Relaxed structures: Bi2Te2O7

In Bi2Te2O7, every Bi atom was replaced by P or Sb. Each began in the structure of Bi2Te2O7, and the atoms and the lattice relaxed within its symmetry.

Bi2Te2O7 (C2/m), relaxed in BEEF-vdW (VASP):
{"group": "C2/m", "cell": {"a": 8.208, "b": 8.147, "c": 6.027, "beta": 97.84}, "sites": [["Bi", "4g", 0, 0.2834, 0], ["O", "2c", 0, 0, 0.5], ["O", "4i", 0.0039, 0.5, 0.7739], ["O", "8j", 0.2318, 0.1834, 0.7799], ["Te", "4i", 0.2463, 0, 0.5831]]}

Bi2Te2O7 (C2/m), relaxed in LDA (VASP) (doubtful: it relaxed to a cell whose proportions differ from the given one's by over 8%):
{"group": "C2/m", "cell": {"a": 8.084, "b": 7.515, "c": 5.546, "beta": 96.88}, "sites": [["Bi", "4g", 0, 0.2652, 0], ["O", "2c", 0, 0, 0.5], ["O", "4i", 0.0026, 0.5, 0.2394], ["O", "8j", 0.2359, 0.1982, 0.7675], ["Te", "4i", 0.2486, 0.5, 0.448]]}

Bi2Te2O7 (C2/m), relaxed in r2SCAN+rVV10 (our DFT code):
{"group": "C2/m", "cell": {"a": 8.166, "b": 7.677, "c": 5.714, "beta": 98.1}, "sites": [["Bi", "4g", 0, 0.2716, 0], ["O", "2c", 0, 0, 0.5], ["O", "4i", 0.0015, 0.5, 0.2325], ["O", "8j", 0.2342, 0.1918, 0.773], ["Te", "4i", 0.2473, 0, 0.5662]]}

P2Te2O7 (C2/m), unstable to distortion according to a learned potential, relaxed in PBEsol (our DFT code):
{"group": "C2/m", "cell": {"a": 7.793, "b": 7.224, "c": 6.382, "beta": 110.81}, "sites": [["O", "2c", 0, 0, 0.5], ["O", "4i", 0.1294, 0.5, 0.9535], ["O", "8j", 0.1477, 0.3152, 0.3087], ["P", "4g", 0, 0.3291, 0], ["Te", "4i", 0.2329, 0, 0.4622]]}

P2Te2O7 (C2/m), unstable to distortion according to a learned potential, relaxed in r2SCAN (our DFT code):
{"group": "C2/m", "cell": {"a": 7.651, "b": 7.341, "c": 6.578, "beta": 112.51}, "sites": [["O", "2c", 0, 0, 0.5], ["O", "4i", 0.1375, 0.5, 0.9712], ["O", "8j", 0.1408, 0.3185, 0.3112], ["P", "4g", 0, 0.3326, 0], ["Te", "4i", 0.2374, 0, 0.4697]]}

P2Te2O7 (C2/m), unstable to distortion according to a learned potential, relaxed in BEEF-vdW (VASP):
{"group": "C2/m", "cell": {"a": 8.035, "b": 7.561, "c": 6.628, "beta": 110.78}, "sites": [["O", "2c", 0, 0, 0.5], ["O", "4i", 0.1209, 0.5, 0.9457], ["O", "8j", 0.1583, 0.3185, 0.3014], ["P", "4g", 0, 0.336, 0], ["Te", "4i", 0.2368, 0, 0.4862]]}

P2Te2O7 (C2/m), unstable to distortion according to a learned potential, relaxed in LDA (VASP):
{"group": "C2/m", "cell": {"a": 7.385, "b": 6.999, "c": 6.32, "beta": 111.29}, "sites": [["O", "2c", 0, 0, 0.5], ["O", "4i", 0.1442, 0.5, 0.9728], ["O", "8j", 0.1326, 0.3129, 0.3144], ["P", "4g", 0, 0.3237, 0], ["Te", "4i", 0.2352, 0, 0.4447]]}

P2Te2O7 (C2/m), unstable to distortion according to a learned potential, relaxed in r2SCAN+rVV10 (our DFT code):
{"group": "C2/m", "cell": {"a": 7.4, "b": 7.189, "c": 6.546, "beta": 113.14}, "sites": [["O", "2c", 0, 0, 0.5], ["O", "4i", 0.1489, 0.5, 0.9865], ["O", "8j", 0.1281, 0.3165, 0.3153], ["P", "4g", 0, 0.3291, 0], ["Te", "4i", 0.2387, 0, 0.4585]]}

Sb2Te2O7 (C2/m), unstable to distortion according to a learned potential, relaxed in PBEsol (our DFT code):
{"group": "C2/m", "cell": {"a": 8.056, "b": 7.547, "c": 5.79, "beta": 99.1}, "sites": [["O", "2c", 0, 0, 0.5], ["O", "4i", 0.0184, 0.5, 0.7846], ["O", "8j", 0.2446, 0.1952, 0.7728], ["Sb", "4g", 0, 0.2815, 0], ["Te", "4i", 0.2481, 0, 0.5634]]}

Sb2Te2O7 (C2/m), unstable to distortion according to a learned potential, relaxed in r2SCAN (our DFT code):
{"group": "C2/m", "cell": {"a": 8.184, "b": 7.723, "c": 5.923, "beta": 100.92}, "sites": [["O", "2c", 0, 0, 0.5], ["O", "4i", 0.0274, 0.5, 0.7955], ["O", "8j", 0.2489, 0.1869, 0.7717], ["Sb", "4g", 0, 0.2915, 0], ["Te", "4i", 0.2426, 0, 0.5659]]}

Sb2Te2O7 (C2/m), unstable to distortion according to a learned potential, relaxed in BEEF-vdW (VASP):
{"group": "C2/m", "cell": {"a": 8.247, "b": 7.967, "c": 6.068, "beta": 100.24}, "sites": [["O", "2c", 0, 0, 0.5], ["O", "4i", 0.0321, 0.5, 0.798], ["O", "8j", 0.2488, 0.1845, 0.7717], ["Sb", "4g", 0, 0.2966, 0], ["Te", "4i", 0.243, 0, 0.5702]]}

Sb2Te2O7 (C2/m), unstable to distortion according to a learned potential, relaxed in LDA (VASP):
{"group": "C2/m", "cell": {"a": 7.962, "b": 7.338, "c": 5.604, "beta": 98.19}, "sites": [["O", "2c", 0, 0, 0.5], ["O", "4i", 0.0134, 0.5, 0.7786], ["O", "8j", 0.2442, 0.2003, 0.7704], ["Sb", "4g", 0, 0.2728, 0], ["Te", "4i", 0.2493, 0.5, 0.4485]]}

Sb2Te2O7 (C2/m), unstable to distortion according to a learned potential, relaxed in r2SCAN+rVV10 (our DFT code):
{"group": "C2/m", "cell": {"a": 8.134, "b": 7.546, "c": 5.798, "beta": 100.29}, "sites": [["O", "2c", 0, 0, 0.5], ["O", "4i", 0.0232, 0.5, 0.7894], ["O", "8j", 0.2476, 0.1915, 0.7713], ["Sb", "4g", 0, 0.2847, 0], ["Te", "4i", 0.2443, 0, 0.5604]]}
